Relaxed structures: ZrSi5C3Ge3

Hydrostatic pressure was applied to ZrSi5C3Ge3. The atoms and the lattice relaxed at each pressure.

ZrSi5C3Ge3 (Pm), at 4 GPa, relaxed in PBEsol (GPAW):
{"group": "Pm", "cell": {"a": 7.437, "b": 2.984, "c": 8.295, "beta": 104.93}, "sites": [["C", "1a", 0.0417, 0, 0.9499], ["C", "1a", 0.261, 0, 0.3669], ["C", "1b", 0.1906, 0.5, 0.676], ["Ge", "1a", 0.7388, 0, 0.6518], ["Ge", "1b", 0.5071, 0.5, 0.1226], ["Ge", "1b", 0.8581, 0.5, 0.2577], ["Si", "1a", 0.0815, 0, 0.7376], ["Si", "1a", 0.2369, 0, 0.1355], ["Si", "1a", 0.5227, 0, 0.3873], ["Si", "1b", 0.1666, 0.5, 0.4487], ["Si", "1b", 0.89, 0.5, 0.9721], ["Zr", "1b", 0.505, 0.5, 0.7939]]}

ZrSi5C3Ge3 (Pm), at 8 GPa, relaxed in PBEsol (GPAW):
{"group": "Pm", "cell": {"a": 7.395, "b": 2.952, "c": 8.163, "beta": 104.56}, "sites": [["C", "1a", 0.0376, 0, 0.9519], ["C", "1a", 0.2622, 0, 0.367], ["C", "1b", 0.1935, 0.5, 0.6791], ["Ge", "1a", 0.7431, 0, 0.6472], ["Ge", "1b", 0.5066, 0.5, 0.118], ["Ge", "1b", 0.8567, 0.5, 0.2657], ["Si", "1a", 0.0821, 0, 0.7393], ["Si", "1a", 0.2365, 0, 0.1338], ["Si", "1a", 0.5237, 0, 0.3845], ["Si", "1b", 0.1663, 0.5, 0.4494], ["Si", "1b", 0.8851, 0.5, 0.975], ["Zr", "1b", 0.5066, 0.5, 0.7891]]}

ZrSi5C3Ge3 (Pm), at 16 GPa, relaxed in PBEsol (GPAW):
{"group": "Pm", "cell": {"a": 7.306, "b": 2.914, "c": 7.54, "beta": 97.14}, "sites": [["C", "1a", 0.3616, 0, 0.2501], ["C", "1a", 0.9807, 0, 0.9981], ["C", "1b", 0.7151, 0.5, 0.2344], ["Ge", "1a", 0.6042, 0, 0.8147], ["Ge", "1b", 0.0774, 0.5, 0.4752], ["Ge", "1b", 0.3212, 0.5, 0.8555], ["Si", "1a", 0.1164, 0, 0.2138], ["Si", "1a", 0.389, 0, 0.5004], ["Si", "1a", 0.7665, 0, 0.1087], ["Si", "1b", 0.4634, 0.5, 0.1616], ["Si", "1b", 0.9778, 0.5, 0.8436], ["Zr", "1b", 0.7266, 0.5, 0.5438]]}
